Relaxed structures: La6PtSe3S2

One point defect at a time was put into La6PtSe3S2: Pt-on-S antisite; C interstitial. The perfect cell has 36 atoms. Its lattice was held, and the atoms relaxed.

La6PtSe3S2 (P-1), relaxed in r2SCAN:
{"group": "P-1", "cell": {"a": 4.205, "b": 8.598, "c": 9.662, "alpha": 103.42, "beta": 102.57, "gamma": 90.0}, "sites": [["La", "2i", 0.1681, 0.0929, 0.3358], ["La", "2i", 0.1698, 0.5743, 0.3395], ["La", "2i", 0.4963, 0.7643, 0.9939], ["Pt", "1a", 0, 0, 0], ["S", "2i", 0.3319, 0.6656, 0.6638], ["Se", "1c", 0, 0.5, 0], ["Se", "2i", 0.3337, 0.1691, 0.6679]]}

La6PtSe3S2 (P-1), relaxed in PBEsol:
{"group": "P-1", "cell": {"a": 4.149, "b": 8.472, "c": 9.494, "alpha": 103.5, "beta": 102.62, "gamma": 90.0}, "sites": [["La", "2i", 0.1689, 0.0937, 0.3374], ["La", "2i", 0.1699, 0.575, 0.3396], ["La", "2i", 0.4961, 0.7598, 0.9931], ["Pt", "1a", 0, 0, 0], ["S", "2i", 0.3324, 0.6661, 0.6647], ["Se", "1c", 0, 0.5, 0], ["Se", "2i", 0.3343, 0.1682, 0.6691]]}

A neutral Pt-on-S antisite in La6PtSe3S2 (P-1), 36-atom cell, relaxed in r2SCAN:
36
Lattice="2.0544 4.2054 -8.3494 -9.4304 -2.1027 -0.0107 -2.0544 8.4109 8.3494" pbc="T T T"
S -4.899 4.21 -5.567
La -1.997 4.211 -4.799
Se -8.36 2.116 -4.185
La -5.361 6.307 -3.568
La -5.367 2.105 -3.535
Pt -2.494 2.104 -2.809
S -2.487 6.318 -2.797
La 0.427 2.098 -1.978
La 0.424 6.327 -1.981
La 0.432 10.501 -1.989
Se -5.935 -0.023 -1.413
Se -5.962 4.231 -1.407
Se -5.954 8.406 -1.422
La -2.933 0.004 -0.766
La -2.95 4.201 -0.771
La -2.986 8.408 -0.777
Pt -9.417 2.111 -0.003
Pt -0.011 8.417 -0.003
Pt -9.415 10.503 0.01
La -6.467 2.1 0.751
La -6.474 6.308 0.763
La -6.472 10.516 0.759
Se -3.497 2.1 1.417
Se -3.511 6.314 1.41
Se -3.505 10.513 1.4
La -9.866 4.201 1.948
La -9.87 0.008 1.98
La -9.871 8.407 1.959
S -6.956 4.203 2.779
S -6.95 8.407 2.789
La -4.09 4.205 3.549
La -4.046 8.408 3.559
Se -1.033 4.209 4.165
Se -10.417 6.292 4.155
La -7.405 6.301 4.794
S -4.531 6.299 5.558

A neutral Pt-on-S antisite in La6PtSe3S2 (P-1), 36-atom cell, relaxed in PBEsol:
36
Lattice="2.0276 4.1495 -8.2261 -9.2647 -2.0747 0 -2.0276 8.2989 8.2261" pbc="T T T"
S -4.813 4.154 -5.481
La -1.96 4.178 -4.75
Se -8.218 2.083 -4.108
La -5.283 2.077 -3.481
La -5.262 6.219 -3.501
Pt -2.432 2.076 -2.758
S -2.432 6.231 -2.748
La 0.435 2.071 -1.967
La 0.42 6.238 -1.989
La 0.431 10.364 -1.995
Se -5.836 -0.017 -1.378
Se -5.863 4.169 -1.374
Se -5.859 8.294 -1.388
La -2.909 4.162 -0.755
La -2.943 8.297 -0.768
La -2.89 -0.017 -0.747
Pt -9.255 2.084 0.006
Pt -0.01 8.305 -0.002
Pt -9.252 10.361 0.014
La -6.34 2.075 0.755
La -6.35 6.225 0.764
La -6.345 10.374 0.768
Se -3.419 2.077 1.38
Se -3.437 6.227 1.384
Se -3.43 10.371 1.386
La -9.699 0.004 1.99
La -9.696 4.147 1.968
La -9.704 8.296 1.982
S -6.846 4.148 2.743
S -6.839 8.296 2.752
La -4.021 4.149 3.495
La -3.987 8.276 3.486
Se -1.02 4.151 4.103
Se -10.251 6.215 4.108
La -7.279 6.223 4.733
S -4.448 6.218 5.484

A neutral C interstitial in La6PtSe3S2 (P-1), 36-atom cell, relaxed in r2SCAN:
37
Lattice="2.0544 4.2054 -8.3494 -9.4304 -2.1027 -0.0107 -2.0544 8.4109 8.3494" pbc="T T T"
Pt -7.083 2.1 -7.824
S -4.837 4.275 -5.53
La -1.995 4.262 -4.811
Se 0.987 4.234 -4.137
Se -8.4 6.329 -4.133
La -5.414 2.12 -3.621
La -5.341 6.335 -3.53
S -2.579 2.184 -2.846
S -2.473 6.313 -2.783
La 0.351 2.075 -2.008
La 0.376 10.546 -1.971
La 0.423 6.316 -1.938
Se -5.992 -0.002 -1.437
Se -5.952 4.202 -1.432
Se -5.966 8.421 -1.362
La -2.902 -0.001 -0.84
La -2.989 4.245 -0.762
La -2.971 8.367 -0.745
Pt -0.005 4.205 0.014
Pt -9.425 6.301 0.028
La -6.446 2.116 0.759
La -6.432 6.289 0.785
La -6.367 10.531 0.849
Se -3.442 2.105 1.372
Se -3.469 6.306 1.459
Se -3.382 10.507 1.458
La -9.838 4.187 1.972
La -9.842 0.079 2.086
La -9.805 8.333 2.096
S -6.936 4.195 2.795
S -6.858 8.356 2.848
La -4.074 4.171 3.548
La -4.03 8.385 3.608
Se -10.397 6.254 4.173
La -7.41 6.265 4.813
S -4.588 6.22 5.545
C -2.647 8.425 7.125

A neutral C interstitial in La6PtSe3S2 (P-1), 36-atom cell, relaxed in PBEsol:
37
Lattice="2.0276 4.1495 -8.2261 -9.2647 -2.0747 0 -2.0276 8.2989 8.2261" pbc="T T T"
Pt -6.994 2.069 -7.798
S -4.769 4.2 -5.444
La -1.96 4.201 -4.732
Se 0.995 4.185 -4.094
Se -8.241 6.23 -4.075
La -5.296 2.095 -3.517
La -5.243 6.244 -3.464
S -2.52 2.172 -2.771
S -2.421 6.23 -2.725
La 0.358 2.065 -2.017
La 0.422 6.23 -1.955
La 0.392 10.386 -1.976
Se -5.901 -0.003 -1.392
Se -5.861 4.155 -1.378
Se -5.86 8.302 -1.325
La -2.893 -0.005 -0.815
La -2.948 4.191 -0.742
La -2.922 8.259 -0.723
Pt -0.005 4.156 0.01
Pt -9.253 6.213 0.041
La -6.326 2.082 0.767
La -6.309 6.213 0.8
La -6.248 10.388 0.849
Se -3.38 2.076 1.356
Se -3.397 6.232 1.457
Se -3.318 10.358 1.452
La -9.669 4.129 1.995
La -9.675 0.057 2.062
La -9.634 8.248 2.094
S -6.823 4.14 2.765
S -6.748 8.265 2.818
La -4.001 4.114 3.504
La -3.95 8.28 3.608
Se -10.195 6.177 4.119
La -7.275 6.188 4.763
S -4.503 6.118 5.487
C -2.644 8.306 6.882
